Relaxed structures: Pt2Ni2Cu2Al9

In Pt2Ni2Cu2Al9, one Al atom in 27 (next to 6 Ni) was replaced by Zn, Ga or Sn. All runs used one cell of 45 atoms, in which the atoms and the lattice relaxed.

Pt2Ni2Cu2Al9 (P-3m1), relaxed in r2SCAN (our DFT code):
{"group": "P-3m1", "cell": {"a": 4.138, "c": 14.964}, "sites": [["Al", "1a", 0, 0, 0], ["Al", "2c", 0, 0, 0.3256], ["Al", "2d", "1/3", "2/3", 0.2073], ["Al", "2d", "1/3", "2/3", 0.5473], ["Al", "2d", "1/3", "2/3", 0.8893], ["Cu", "2d", "1/3", "2/3", 0.385], ["Ni", "2d", "1/3", "2/3", 0.048], ["Pt", "2d", "1/3", "2/3", 0.7184]]}

Pt2Ni2Cu2Al9 (P-3m1), relaxed in PBEsol (our DFT code):
{"group": "P-3m1", "cell": {"a": 4.132, "c": 14.951}, "sites": [["Al", "1a", 0, 0, 0], ["Al", "2c", 0, 0, 0.3261], ["Al", "2d", "1/3", "2/3", 0.1109], ["Al", "2d", "1/3", "2/3", 0.453], ["Al", "2d", "1/3", "2/3", 0.7928], ["Cu", "2d", "1/3", "2/3", 0.6156], ["Ni", "2d", "1/3", "2/3", 0.9523], ["Pt", "2d", "1/3", "2/3", 0.2821]]}

Pt2Ni2Cu2Al9 (P-3m1), relaxed in GAM (VASP):
{"group": "P-3m1", "cell": {"a": 4.144, "c": 15.149}, "sites": [["Al", "1a", 0, 0, 0], ["Al", "2c", 0, 0, 0.3397], ["Al", "2d", "1/3", "2/3", 0.2077], ["Al", "2d", "1/3", "2/3", 0.5462], ["Al", "2d", "1/3", "2/3", 0.8887], ["Cu", "2d", "1/3", "2/3", 0.3819], ["Ni", "2d", "1/3", "2/3", 0.047], ["Pt", "2d", "1/3", "2/3", 0.7183]]}

Pt2Ni2Cu2Al9 (P-3m1), relaxed in HSE06 (our DFT code):
{"group": "P-3m1", "cell": {"a": 4.15, "c": 14.971}, "sites": [["Al", "1a", 0, 0, 0], ["Al", "2c", 0, 0, 0.3207], ["Al", "2d", "1/3", "2/3", 0.2062], ["Al", "2d", "1/3", "2/3", 0.5473], ["Al", "2d", "1/3", "2/3", 0.8895], ["Cu", "2d", "1/3", "2/3", 0.3835], ["Ni", "2d", "1/3", "2/3", 0.0474], ["Pt", "2d", "1/3", "2/3", 0.7176]]}

Zn substituting for Al (next to 6 Ni) in Pt2Ni2Cu2Al9 (P-3m1), 1 in 27, relaxed in r2SCAN (our DFT code):
{"group": "P-31m", "cell": {"a": 7.163, "c": 14.986}, "sites": [["Al", "2c", "1/3", "2/3", 0], ["Al", "2e", 0, 0, 0.3249], ["Al", "4h", "1/3", "2/3", 0.3252], ["Al", "6k", 0, 0.3307, 0.8904], ["Al", "6k", 0, 0.3333, 0.5474], ["Al", "6k", 0, 0.3348, 0.2068], ["Cu", "6k", 0, 0.3332, 0.385], ["Ni", "6k", 0, 0.3366, 0.0486], ["Pt", "6k", 0, 0.333, 0.7181], ["Zn", "1a", 0, 0, 0]]}

Zn substituting for Al (next to 6 Ni) in Pt2Ni2Cu2Al9 (P-3m1), 1 in 27, relaxed in PBEsol (our DFT code):
{"group": "P-31m", "cell": {"a": 7.152, "c": 14.973}, "sites": [["Al", "2c", "1/3", "2/3", 0], ["Al", "2e", 0, 0, 0.3252], ["Al", "4h", "1/3", "2/3", 0.3257], ["Al", "6k", 0, 0.3298, 0.8901], ["Al", "6k", 0, 0.3333, 0.5471], ["Al", "6k", 0, 0.3352, 0.2067], ["Cu", "6k", 0, 0.3332, 0.3845], ["Ni", "6k", 0, 0.3366, 0.0483], ["Pt", "6k", 0, 0.333, 0.7178], ["Zn", "1a", 0, 0, 0]]}

Zn substituting for Al (next to 6 Ni) in Pt2Ni2Cu2Al9 (P-3m1), 1 in 27, relaxed in GAM (VASP):
{"group": "P-31m", "cell": {"a": 7.183, "c": 15.161}, "sites": [["Al", "2c", "1/3", "2/3", 0], ["Al", "2e", 0, 0, 0.3408], ["Al", "4h", "1/3", "2/3", 0.339], ["Al", "6k", 0, 0.3333, 0.5461], ["Al", "6k", 0, 0.3337, 0.8891], ["Al", "6k", 0, 0.3343, 0.2076], ["Cu", "6k", 0, 0.3338, 0.3819], ["Ni", "6k", 0, 0.336, 0.0475], ["Pt", "6k", 0, 0.3324, 0.7182], ["Zn", "1a", 0, 0, 0]]}

Zn substituting for Al (next to 6 Ni) in Pt2Ni2Cu2Al9 (P-3m1), 1 in 27, relaxed in HSE06 (our DFT code):
{"group": "P-31m", "cell": {"a": 7.186, "c": 15.002}, "sites": [["Al", "2c", "1/3", "2/3", 0], ["Al", "2e", 0, 0, 0.3196], ["Al", "4h", "1/3", "2/3", 0.3203], ["Al", "6k", 0, 0.3302, 0.8907], ["Al", "6k", 0, 0.3333, 0.5474], ["Al", "6k", 0, 0.3351, 0.2056], ["Cu", "6k", 0, 0.3332, 0.3836], ["Ni", "6k", 0, 0.3383, 0.0482], ["Pt", "6k", 0, 0.3331, 0.7173], ["Zn", "1a", 0, 0, 0]]}

Ga substituting for Al (next to 6 Ni) in Pt2Ni2Cu2Al9 (P-3m1), 1 in 27, relaxed in r2SCAN (our DFT code):
{"group": "P-31m", "cell": {"a": 7.167, "c": 14.969}, "sites": [["Al", "2c", "1/3", "2/3", 0], ["Al", "2e", 0, 0, 0.3259], ["Al", "4h", "1/3", "2/3", 0.3257], ["Al", "6k", 0, 0.3328, 0.2076], ["Al", "6k", 0, 0.3334, 0.5473], ["Al", "6k", 0, 0.3351, 0.8891], ["Cu", "6k", 0, 0.3333, 0.385], ["Ga", "1a", 0, 0, 0], ["Ni", "6k", 0, 0.333, 0.0482], ["Pt", "6k", 0, 0.3334, 0.7183]]}

Ga substituting for Al (next to 6 Ni) in Pt2Ni2Cu2Al9 (P-3m1), 1 in 27, relaxed in PBEsol (our DFT code):
{"group": "P-31m", "cell": {"a": 7.155, "c": 14.956}, "sites": [["Al", "2c", "1/3", "2/3", 0], ["Al", "2e", 0, 0, 0.3264], ["Al", "4h", "1/3", "2/3", 0.3262], ["Al", "6k", 0, 0.3329, 0.2074], ["Al", "6k", 0, 0.3334, 0.547], ["Al", "6k", 0, 0.3349, 0.889], ["Cu", "6k", 0, 0.3333, 0.3845], ["Ga", "1a", 0, 0, 0], ["Ni", "6k", 0, 0.3329, 0.0479], ["Pt", "6k", 0, 0.3334, 0.7179]]}

Ga substituting for Al (next to 6 Ni) in Pt2Ni2Cu2Al9 (P-3m1), 1 in 27, relaxed in GAM (VASP):
{"group": "P-31m", "cell": {"a": 7.184, "c": 15.148}, "sites": [["Al", "2c", "1/3", "2/3", 0], ["Al", "2e", 0, 0, 0.3397], ["Al", "4h", "1/3", "2/3", 0.3397], ["Al", "6k", 0, 0.3327, 0.2079], ["Al", "6k", 0, 0.3334, 0.5462], ["Al", "6k", 0, 0.3366, 0.8886], ["Cu", "6k", 0, 0.3333, 0.3819], ["Ga", "1a", 0, 0, 0], ["Ni", "6k", 0, 0.3329, 0.0471], ["Pt", "6k", 0, 0.3334, 0.7183]]}

Ga substituting for Al (next to 6 Ni) in Pt2Ni2Cu2Al9 (P-3m1), 1 in 27, relaxed in HSE06 (our DFT code):
{"group": "P-31m", "cell": {"a": 7.189, "c": 14.976}, "sites": [["Al", "2c", "1/3", "2/3", 0], ["Al", "2e", 0, 0, 0.321], ["Al", "4h", "1/3", "2/3", 0.3208], ["Al", "6k", 0, 0.3329, 0.2065], ["Al", "6k", 0, 0.3334, 0.5473], ["Al", "6k", 0, 0.335, 0.8893], ["Cu", "6k", 0, 0.3333, 0.3836], ["Ga", "1a", 0, 0, 0], ["Ni", "6k", 0, 0.3338, 0.0476], ["Pt", "6k", 0, 0.3333, 0.7175]]}

Sn substituting for Al (next to 6 Ni) in Pt2Ni2Cu2Al9 (P-3m1), 1 in 27, relaxed in r2SCAN (our DFT code):
{"group": "P-31m", "cell": {"a": 7.208, "c": 14.955}, "sites": [["Al", "2c", "1/3", "2/3", 0], ["Al", "2e", 0, 0, 0.3264], ["Al", "4h", "1/3", "2/3", 0.325], ["Al", "6k", 0, 0.3305, 0.2087], ["Al", "6k", 0, 0.3335, 0.5471], ["Al", "6k", 0, 0.3418, 0.8876], ["Cu", "6k", 0, 0.3336, 0.3849], ["Ni", "6k", 0, 0.3399, 0.0491], ["Pt", "6k", 0, 0.3333, 0.7177], ["Sn", "1a", 0, 0, 0]]}

Sn substituting for Al (next to 6 Ni) in Pt2Ni2Cu2Al9 (P-3m1), 1 in 27, relaxed in PBEsol (our DFT code):
{"group": "P-31m", "cell": {"a": 7.197, "c": 14.94}, "sites": [["Al", "2c", "1/3", "2/3", 0], ["Al", "2e", 0, 0, 0.3271], ["Al", "4h", "1/3", "2/3", 0.3255], ["Al", "6k", 0, 0.3302, 0.2086], ["Al", "6k", 0, 0.3335, 0.5468], ["Al", "6k", 0, 0.3417, 0.8874], ["Cu", "6k", 0, 0.3337, 0.3844], ["Ni", "6k", 0, 0.3399, 0.0488], ["Pt", "6k", 0, 0.3332, 0.7173], ["Sn", "1a", 0, 0, 0]]}

Sn substituting for Al (next to 6 Ni) in Pt2Ni2Cu2Al9 (P-3m1), 1 in 27, relaxed in GAM (VASP):
{"group": "P-31m", "cell": {"a": 7.221, "c": 15.136}, "sites": [["Al", "2c", "1/3", "2/3", 0], ["Al", "2e", 0, 0, 0.3398], ["Al", "4h", "1/3", "2/3", 0.3399], ["Al", "6k", 0, 0.3309, 0.2089], ["Al", "6k", 0, 0.3332, 0.5461], ["Al", "6k", 0, 0.3401, 0.8874], ["Cu", "6k", 0, 0.3334, 0.3818], ["Ni", "6k", 0, 0.3399, 0.0477], ["Pt", "6k", 0, 0.3337, 0.7179], ["Sn", "1a", 0, 0, 0]]}

Sn substituting for Al (next to 6 Ni) in Pt2Ni2Cu2Al9 (P-3m1), 1 in 27, relaxed in HSE06 (our DFT code):
{"group": "P-31m", "cell": {"a": 7.228, "c": 14.958}, "sites": [["Al", "2c", "1/3", "2/3", 0], ["Al", "2e", 0, 0, 0.322], ["Al", "4h", "1/3", "2/3", 0.3198], ["Al", "6k", 0, 0.3297, 0.2078], ["Al", "6k", 0, 0.3335, 0.5472], ["Al", "6k", 0, 0.3423, 0.8876], ["Cu", "6k", 0, 0.3337, 0.3835], ["Ni", "6k", 0, 0.3399, 0.0484], ["Pt", "6k", 0, 0.3332, 0.7171], ["Sn", "1a", 0, 0, 0]]}
